Relaxed structures: TiNiCu2

The outermost plane of Cu on both faces of a (001) film of TiNiCu2 was replaced by Al, Co or Ag. The film has 8 atoms in its cell. They relaxed, at the in-plane lattice that an earlier step gave it.

A (001) film of TiNiCu2, about 10 Å thick ({001} on the underlying tetragonal axes), relaxed in PBEsol (our DFT code):
8
Lattice="3.0638 0 0 0 3.0638 0 0 0 22.203" pbc="T T F"
Cu 0 1.532 6.468
Ti 1.532 0 7.923
Ni 0 1.532 9.134
Cu 1.532 0 10.506
Cu 0 1.532 11.697
Ni 1.532 0 13.069
Ti 0 1.532 14.28
Cu 1.532 0 15.735

A (001) film of TiNiCu2, about 10 Å thick ({001} on the underlying tetragonal axes), relaxed in SOGGA (VASP):
8
Lattice="3.0638 0 0 0 3.0638 0 0 0 22.203" pbc="T T F"
Cu 0 1.532 6.477
Ti 1.532 0 7.931
Ni 0 1.532 9.14
Cu 1.532 0 10.507
Cu 0 1.532 11.696
Ni 1.532 0 13.063
Ti 0 1.532 14.272
Cu 1.532 0 15.726

A (001) film of TiNiCu2, about 10 Å thick ({001} on the underlying tetragonal axes), relaxed in r2SCAN (our DFT code):
8
Lattice="3.0638 0 0 0 3.0638 0 0 0 22.203" pbc="T T F"
Cu 0 1.532 6.405
Ti 1.532 0 7.892
Ni 0 1.532 9.117
Cu 1.532 0 10.502
Cu 0 1.532 11.701
Ni 1.532 0 13.086
Ti 0 1.532 14.311
Cu 1.532 0 15.798

A (001) film of TiNiCu2, about 10 Å thick ({001} on the underlying tetragonal axes), relaxed in vdW-DF-cx (SIESTA):
8
Lattice="3.0638 0 0 0 3.0638 0 0 0 22.203" pbc="T T F"
Cu 0 1.532 6.407
Ti 1.532 0 7.894
Ni 0 1.532 9.113
Cu 1.532 0 10.496
Cu 0 1.532 11.707
Ni 1.532 0 13.09
Ti 0 1.532 14.309
Cu 1.532 0 15.796

A (001) film of TiNiCu2, about 10 Å thick ({001} on the underlying tetragonal axes), with Al for the outermost Cu, relaxed in PBEsol (our DFT code):
8
Lattice="3.0638 0 0 0 3.0638 0 0 0 22.268" pbc="T T F"
Al 0 1.532 6.408
Ti 1.532 0 7.938
Ni 0 1.532 9.184
Cu 1.532 0 10.54
Cu 0 1.532 11.728
Ni 1.532 0 13.084
Ti 0 1.532 14.33
Al 1.532 0 15.86

A (001) film of TiNiCu2, about 10 Å thick ({001} on the underlying tetragonal axes), with Al for the outermost Cu, relaxed in SOGGA (VASP):
8
Lattice="3.0638 0 0 0 3.0638 0 0 0 22.268" pbc="T T F"
Al 0 1.532 6.416
Ti 1.532 0 7.946
Ni 0 1.532 9.191
Cu 1.532 0 10.541
Cu 0 1.532 11.727
Ni 1.532 0 13.077
Ti 0 1.532 14.322
Al 1.532 0 15.852

A (001) film of TiNiCu2, about 10 Å thick ({001} on the underlying tetragonal axes), with Al for the outermost Cu, relaxed in r2SCAN (our DFT code):
8
Lattice="3.0638 0 0 0 3.0638 0 0 0 22.268" pbc="T T F"
Al 0 1.532 6.367
Ti 1.532 0 7.905
Ni 0 1.532 9.168
Cu 1.532 0 10.537
Cu 0 1.532 11.731
Ni 1.532 0 13.1
Ti 0 1.532 14.363
Al 1.532 0 15.901

A (001) film of TiNiCu2, about 10 Å thick ({001} on the underlying tetragonal axes), with Al for the outermost Cu, relaxed in vdW-DF-cx (SIESTA):
8
Lattice="3.0638 0 0 0 3.0638 0 0 0 22.268" pbc="T T F"
Al 0 1.532 6.332
Ti 1.532 0 7.913
Ni 0 1.532 9.161
Cu 1.532 0 10.529
Cu 0 1.532 11.739
Ni 1.532 0 13.107
Ti 0 1.532 14.355
Al 1.532 0 15.936

A (001) film of TiNiCu2, about 10 Å thick ({001} on the underlying tetragonal axes), with Co for the outermost Cu, relaxed in PBEsol (our DFT code):
8
Lattice="3.0638 0 0 0 3.0638 0 0 0 22.268" pbc="T T F"
Co 0 1.532 6.692
Ti 1.532 0 7.836
Ni 0 1.532 9.23
Cu 1.532 0 10.531
Cu 0 1.532 11.737
Ni 1.532 0 13.038
Ti 0 1.532 14.432
Co 1.532 0 15.576

A (001) film of TiNiCu2, about 10 Å thick ({001} on the underlying tetragonal axes), with Co for the outermost Cu, relaxed in SOGGA (VASP):
8
Lattice="3.0638 0 0 0 3.0638 0 0 0 22.268" pbc="T T F"
Co 0 1.532 6.702
Ti 1.532 0 7.847
Ni 0 1.532 9.234
Cu 1.532 0 10.532
Cu 0 1.532 11.736
Ni 1.532 0 13.034
Ti 0 1.532 14.421
Co 1.532 0 15.566

A (001) film of TiNiCu2, about 10 Å thick ({001} on the underlying tetragonal axes), with Co for the outermost Cu, relaxed in r2SCAN (our DFT code):
8
Lattice="3.0638 0 0 0 3.0638 0 0 0 22.268" pbc="T T F"
Co 0 1.532 6.648
Ti 1.532 0 7.811
Ni 0 1.532 9.212
Cu 1.532 0 10.528
Cu 0 1.532 11.74
Ni 1.532 0 13.056
Ti 0 1.532 14.457
Co 1.532 0 15.62

A (001) film of TiNiCu2, about 10 Å thick ({001} on the underlying tetragonal axes), with Co for the outermost Cu, relaxed in vdW-DF-cx (SIESTA):
8
Lattice="3.0638 0 0 0 3.0638 0 0 0 22.268" pbc="T T F"
Co 0 1.532 6.656
Ti 1.532 0 7.811
Ni 0 1.532 9.207
Cu 1.532 0 10.525
Cu 0 1.532 11.743
Ni 1.532 0 13.061
Ti 0 1.532 14.457
Co 1.532 0 15.612

A (001) film of TiNiCu2, about 10 Å thick ({001} on the underlying tetragonal axes), with Ag for the outermost Cu, relaxed in PBEsol (our DFT code):
8
Lattice="3.0638 0 0 0 3.0638 0 0 0 22.268" pbc="T T F"
Ag 0 1.532 6.135
Ti 1.532 0 7.963
Ni 0 1.532 9.162
Cu 1.532 0 10.537
Cu 0 1.532 11.731
Ni 1.532 0 13.106
Ti 0 1.532 14.305
Ag 1.532 0 16.133

A (001) film of TiNiCu2, about 10 Å thick ({001} on the underlying tetragonal axes), with Ag for the outermost Cu, relaxed in SOGGA (VASP):
8
Lattice="3.0638 0 0 0 3.0638 0 0 0 22.268" pbc="T T F"
Ag 0 1.532 6.16
Ti 1.532 0 7.97
Ni 0 1.532 9.171
Cu 1.532 0 10.538
Cu 0 1.532 11.73
Ni 1.532 0 13.097
Ti 0 1.532 14.298
Ag 1.532 0 16.108

A (001) film of TiNiCu2, about 10 Å thick ({001} on the underlying tetragonal axes), with Ag for the outermost Cu, relaxed in r2SCAN (our DFT code):
8
Lattice="3.0638 0 0 0 3.0638 0 0 0 22.268" pbc="T T F"
Ag 0 1.532 6.041
Ti 1.532 0 7.936
Ni 0 1.532 9.142
Cu 1.532 0 10.532
Cu 0 1.532 11.736
Ni 1.532 0 13.126
Ti 0 1.532 14.332
Ag 1.532 0 16.227

A (001) film of TiNiCu2, about 10 Å thick ({001} on the underlying tetragonal axes), with Ag for the outermost Cu, relaxed in vdW-DF-cx (SIESTA):
8
Lattice="3.0638 0 0 0 3.0638 0 0 0 22.268" pbc="T T F"
Ag 0 1.532 6.08
Ti 1.532 0 7.936
Ni 0 1.532 9.14
Cu 1.532 0 10.529
Cu 0 1.532 11.739
Ni 1.532 0 13.127
Ti 0 1.532 14.332
Ag 1.532 0 16.188
